Relaxed structures: Pd2OCl2

In Pd2OCl2, a fraction x of the Pd atoms was replaced by Pt. Every composition used one cell of 10 atoms with 4 of these sites, and the atoms and the lattice relaxed.

Pd2OCl2 (I41/amd), relaxed in r2SCAN (VASP):
{"group": "I4_1/amd", "origin": 2, "cell": {"a": 6.368, "c": 9.885}, "sites": [["Cl", "8e", 0, 0.25, 0.0768], ["O", "4b", 0, 0.25, 0.375], ["Pd", "8d", 0, 0, 0.5]]}

Pd2OCl2 (I41/amd), relaxed in PBEsol (VASP):
{"group": "I4_1/amd", "origin": 2, "cell": {"a": 6.331, "c": 9.794}, "sites": [["Cl", "8e", 0, 0.25, 0.0777], ["O", "4b", 0, 0.25, 0.375], ["Pd", "8d", 0, 0, 0.5]]}

Pd2OCl2 (I41/amd), relaxed in HSE06 (VASP):
{"group": "I4_1/amd", "origin": 2, "cell": {"a": 6.378, "c": 9.951}, "sites": [["Cl", "8e", 0, 0.25, 0.0809], ["O", "4b", 0, 0.25, 0.375], ["Pd", "8d", 0, 0, 0.5]]}

Pd3PtO2Cl4 (C2/m), relaxed in PBEsol (VASP):
{"group": "C2/m", "cell": {"a": 11.623, "b": 6.369, "c": 6.384, "beta": 122.89}, "sites": [["Cl", "4i", 0.0782, 0, 0.8244], ["Cl", "4i", 0.171, 0.5, 0.4207], ["O", "4i", 0.1242, 0.5, 0.8725], ["Pd", "2b", 0, 0.5, 0], ["Pd", "4e", 0.25, 0.25, 0], ["Pt", "2d", 0, 0.5, 0.5]]}

Pd3PtO2Cl4 (C2/m), relaxed in HSE06 (VASP):
{"group": "C2/m", "cell": {"a": 11.795, "b": 6.408, "c": 6.418, "beta": 122.7}, "sites": [["Cl", "4i", 0.0812, 0, 0.8308], ["Cl", "4i", 0.1678, 0.5, 0.4182], ["O", "4i", 0.1245, 0.5, 0.8741], ["Pd", "2b", 0, 0.5, 0], ["Pd", "4e", 0.25, 0.25, 0], ["Pt", "2d", 0, 0.5, 0.5]]}

PdPtOCl2 (C2/c), relaxed in PBEsol (VASP):
{"group": "C2/c", "cell": {"a": 9.035, "b": 9.113, "c": 6.586, "beta": 132.37}, "sites": [["Cl", "8f", 0.202, 0.1213, 0.1591], ["O", "4e", 0, 0.3726, 0.25], ["Pd", "4b", 0, 0.5, 0], ["Pt", "4d", 0.25, 0.25, 0.5]]}

PdPtOCl2 (C2/c), relaxed in HSE06 (VASP):
{"group": "C2/c", "cell": {"a": 9.106, "b": 9.119, "c": 6.696, "beta": 132.28}, "sites": [["Cl", "8f", 0.2066, 0.1239, 0.1653], ["O", "4e", 0, 0.3742, 0.25], ["Pd", "4b", 0, 0.5, 0], ["Pt", "4d", 0.25, 0.25, 0.5]]}

PdPt3O2Cl4 (C2/m), relaxed in PBEsol (VASP):
{"group": "C2/m", "cell": {"a": 11.576, "b": 6.472, "c": 6.446, "beta": 123.05}, "sites": [["Cl", "4i", 0.0818, 0.5, 0.3235], ["Cl", "4i", 0.1702, 0, 0.9187], ["O", "4i", 0.126, 0, 0.3732], ["Pd", "2c", 0, 0, 0.5], ["Pt", "2a", 0, 0, 0], ["Pt", "4f", 0.25, 0.25, 0.5]]}

PdPt3O2Cl4 (C2/m), relaxed in HSE06 (VASP):
{"group": "C2/m", "cell": {"a": 11.759, "b": 6.491, "c": 6.469, "beta": 122.83}, "sites": [["Cl", "4i", 0.0847, 0.5, 0.3306], ["Cl", "4i", 0.1671, 0, 0.9165], ["O", "4i", 0.1256, 0, 0.3742], ["Pd", "2c", 0, 0, 0.5], ["Pt", "2a", 0, 0, 0], ["Pt", "4f", 0.25, 0.25, 0.5]]}

Pt2OCl2 (I41/amd), relaxed in PBEsol (VASP):
{"group": "I4_1/amd", "origin": 2, "cell": {"a": 6.494, "c": 9.689}, "sites": [["Cl", "8e", 0, 0.25, 0.0821], ["O", "4b", 0, 0.25, 0.375], ["Pt", "8d", 0, 0, 0.5]]}

Pt2OCl2 (I41/amd), relaxed in HSE06 (VASP):
{"group": "I4_1/amd", "origin": 2, "cell": {"a": 6.51, "c": 9.867}, "sites": [["Cl", "8e", 0, 0.25, 0.085], ["O", "4b", 0, 0.25, 0.375], ["Pt", "8d", 0, 0, 0.5]]}
